Relaxed structures: Zn6S5Se

Biaxial strain was applied to Zn6S5Se in the (0001) plane. Positive strain is tensile. The atoms and the rest of the lattice relaxed, so that the only stress is the imposed one.

Zn6S5Se (P3m1), -1.5% biaxial strain in the (0001) plane, relaxed in PBEsol (VASP):
{"group": "P3m1", "cell": {"a": 3.762, "c": 18.937}, "sites": [["S", "1a", 0, 0, 0.1245], ["S", "1b", "1/3", "2/3", 0.2885], ["S", "1b", "1/3", "2/3", 0.96], ["S", "1c", "2/3", "1/3", 0.4527], ["S", "1c", "2/3", "1/3", 0.7959], ["Se", "1a", 0, 0, 0.6231], ["Zn", "1a", 0, 0, 0.002], ["Zn", "1a", 0, 0, 0.4945], ["Zn", "1b", "1/3", "2/3", 0.1663], ["Zn", "1b", "1/3", "2/3", 0.8377], ["Zn", "1c", "2/3", "1/3", 0.3303], ["Zn", "1c", "2/3", "1/3", 0.6744]]}

Zn6S5Se (P3m1), -0.75% biaxial strain in the (0001) plane, relaxed in PBEsol (VASP):
{"group": "P3m1", "cell": {"a": 3.791, "c": 18.845}, "sites": [["S", "1a", 0, 0, 0.1249], ["S", "1b", "1/3", "2/3", 0.289], ["S", "1b", "1/3", "2/3", 0.9603], ["S", "1c", "2/3", "1/3", 0.4531], ["S", "1c", "2/3", "1/3", 0.7963], ["Se", "1a", 0, 0, 0.6235], ["Zn", "1a", 0, 0, 0.0016], ["Zn", "1a", 0, 0, 0.4941], ["Zn", "1b", "1/3", "2/3", 0.166], ["Zn", "1b", "1/3", "2/3", 0.8373], ["Zn", "1c", "2/3", "1/3", 0.33], ["Zn", "1c", "2/3", "1/3", 0.6739]]}

Zn6S5Se (P3m1), +0.75% biaxial strain in the (0001) plane, relaxed in PBEsol (VASP):
{"group": "P3m1", "cell": {"a": 3.848, "c": 18.666}, "sites": [["S", "1a", 0, 0, 0.1257], ["S", "1b", "1/3", "2/3", 0.2898], ["S", "1b", "1/3", "2/3", 0.961], ["S", "1c", "2/3", "1/3", 0.4539], ["S", "1c", "2/3", "1/3", 0.7969], ["Se", "1a", 0, 0, 0.6243], ["Zn", "1a", 0, 0, 0.0009], ["Zn", "1a", 0, 0, 0.4934], ["Zn", "1b", "1/3", "2/3", 0.1653], ["Zn", "1b", "1/3", "2/3", 0.8364], ["Zn", "1c", "2/3", "1/3", 0.3294], ["Zn", "1c", "2/3", "1/3", 0.673]]}

Zn6S5Se (P3m1), +1.5% biaxial strain in the (0001) plane, relaxed in PBEsol (VASP):
{"group": "P3m1", "cell": {"a": 3.877, "c": 18.578}, "sites": [["S", "1a", 0, 0, 0.1261], ["S", "1b", "1/3", "2/3", 0.2901], ["S", "1b", "1/3", "2/3", 0.9613], ["S", "1c", "2/3", "1/3", 0.4542], ["S", "1c", "2/3", "1/3", 0.7973], ["Se", "1a", 0, 0, 0.6247], ["Zn", "1a", 0, 0, 0.0006], ["Zn", "1a", 0, 0, 0.493], ["Zn", "1b", "1/3", "2/3", 0.1649], ["Zn", "1b", "1/3", "2/3", 0.8361], ["Zn", "1c", "2/3", "1/3", 0.329], ["Zn", "1c", "2/3", "1/3", 0.6726]]}

Zn6S5Se (P3m1), +1.5% biaxial strain in the (0001) plane, other dimensions held, relaxed in PBEsol (VASP):
{"group": "P3m1", "cell": {"a": 3.877, "c": 18.757}, "sites": [["S", "1a", 0, 0, 0.1257], ["S", "1b", "1/3", "2/3", 0.2899], ["S", "1b", "1/3", "2/3", 0.961], ["S", "1c", "2/3", "1/3", 0.454], ["S", "1c", "2/3", "1/3", 0.7969], ["Se", "1a", 0, 0, 0.6245], ["Zn", "1a", 0, 0, 0.0009], ["Zn", "1a", 0, 0, 0.4934], ["Zn", "1b", "1/3", "2/3", 0.1653], ["Zn", "1b", "1/3", "2/3", 0.8363], ["Zn", "1c", "2/3", "1/3", 0.3293], ["Zn", "1c", "2/3", "1/3", 0.6728]]}
